Hexagonal ScPdAg from first principles

This crystal was derived from ScPdZn (Cmcm) by replacing Zn by Ag.

How was it computed?
r2SCAN: meta-GGA DFT (our DFT code), gave the structure
PBEsol: plane-wave DFT (our DFT code), relaxed for itself

Computing times, on virtual CPUs of a shared AMD EPYC server
Method | k-points | One run
r2SCAN (our DFT code) | 10×10×7 | 69 s on 1 CPU
PBEsol (our DFT code) | 10×10×7 | 48 s on 1 CPU
OFR2 (VASP) | 10×10×7 | not given
SCAN (VASP) | 10×10×7 | not given
HSE06 (our DFT code) | 8×8×6 | 54 s on 6 CPUs
HSE12 (our DFT code) | 8×8×6 | 49 s on 6 CPUs
One run is the wall time to compute the 6-atom cell from scratch, at fixed geometry with those k-points, plus any analysis of its bands, orbitals and charges, which differs between methods.

The cell's proportions changed by 22% as it relaxed. The plasma energy is the unscreened one, from the bands' slopes on the Fermi surface, which was sampled on a fine grid of its own, and not on the k-mesh. It is not the plasmon's energy, which is shifted by transitions between bands. Among metals that have been measured, Drude fits to optical data mostly come within 10% of such values for simple and noble metals. They are up to about 40% lower for transition metals and their compounds, and lower still for strongly correlated ones. The mean over directions is a root mean square. The product ρλ of resistivity and mean free path follows from the Fermi surface alone, which was sampled on a fine grid of its own, and not on the k-mesh. It assumes one mean free path λ for all electrons, and gives neither ρ nor λ by itself. The smaller it is, the less resistivity a thin film's or wire's surfaces add. As a guide to real films it is rough: among metals that have been measured, fits to resistivity against thickness match it for some, and are larger for most, at times tenfold. The mean over directions is a harmonic one.

Where are the atoms?
Hexagonal, P63/mmc (No. 194), with a = 4.703 Å, c = 5.539 Å
Sc 2d (2/3, 1/3, 1/4)
Ag 2a (0, 0, 0)
Pd 2c (1/3, 2/3, 1/4)

What does the calculation predict?
Property | Method and value
Formation energy (eV/atom) | r2SCAN gives −0.594, PBEsol gives −0.587
Volume per atom (Å³) | r2SCAN gives 17.69, PBEsol gives 17.19
Drude plasma energy (mean over directions), in eV | r2SCAN gives 5.24, PBEsol gives 5.13
Resistivity times mean free path, ρλ (mean over directions), in 10⁻¹⁶ Ω m² | r2SCAN gives 11.0, PBEsol gives 10.8

It has no band gap in r2SCAN. It has none in HSE06 or HSE12 either.

What is known of its stability?
At 0 K, the machine-learned potential SevenNet-0 finds a vibration that is very soft or unstable.